Hexagonal Ta2WPtSe8 from first principles

This crystal was modelled from Ta2WMoSe8 (P-6m2; itself made from MoSe2 by substitution) by replacing Mo by Pt.

How was it computed?
r2SCAN+D3(BJ): meta-GGA DFT (VASP), gave the structure
HSE06+D3(BJ): hybrid DFT (VASP), at the r2SCAN+D3(BJ) geometry
rev-vdW-DF2: plane-wave DFT (VASP), relaxed for itself

Computing times, on virtual CPUs of a shared Intel Xeon server
Method | k-points | One run
r2SCAN+D3(BJ) (VASP) | 10×10×1 | not given
r2SCAN+D3(BJ) (GPAW) | 10×10×1 | 2 min on 8 CPUs
rev-vdW-DF2 (VASP) | 10×10×1 | not given
r2SCAN+rVV10 (VASP) | 10×10×1 | not given
HSE06+D3(BJ) (VASP) | 10×10×1 | not given
One run is the wall time to compute the 12-atom cell from scratch, at fixed geometry with those k-points, plus any analysis of its bands, orbitals and charges, which differs between methods. HSE06+D3(BJ) (VASP) takes its exact exchange from every second k-point along each axis.

HSE06+D3(BJ) tends to make a metal's bands too wide and its moments too large, so a GGA is often nearer to measurement. The density of states is a broadened average over interpolated bands, and can be 20% or more from the value at the Fermi level itself.

What does the calculation predict?
Property | r2SCAN+D3(BJ) | HSE06+D3(BJ) | rev-vdW-DF2
Formation energy (eV/atom) | −0.584 | n/a | −0.511
Volume per atom (Å³) | 21.51 | n/a | 21.39
Density of states within 0.4 eV of E_F (states/eV per atom) | 0.51 | 0.38 | 0.55

It has no band gap in r2SCAN+D3(BJ), and the states at the Fermi level are mainly Ta d and Se p. It has none in HSE06+D3(BJ) either.

Where are the atoms?
data_Ta2WPtSe8
_symmetry_space_group_name_H-M 'P-6m2'
_symmetry_Int_Tables_number 187
_cell_length_a 3.423
_cell_length_b 3.423
_cell_length_c 25.437
_cell_angle_alpha 90
_cell_angle_beta 90
_cell_angle_gamma 120
loop_
_atom_site_label
_atom_site_fract_x
_atom_site_fract_y
_atom_site_fract_z
Se1 0.6667 0.3333 0.3193
Se2 0 0 0.0638
Se3 0.6667 0.3333 0.1881
Se4 0 0 0.438
Pt1 0.6667 0.3333 0.5
Ta1 0 0 0.2538
W1 0.6667 0.3333 0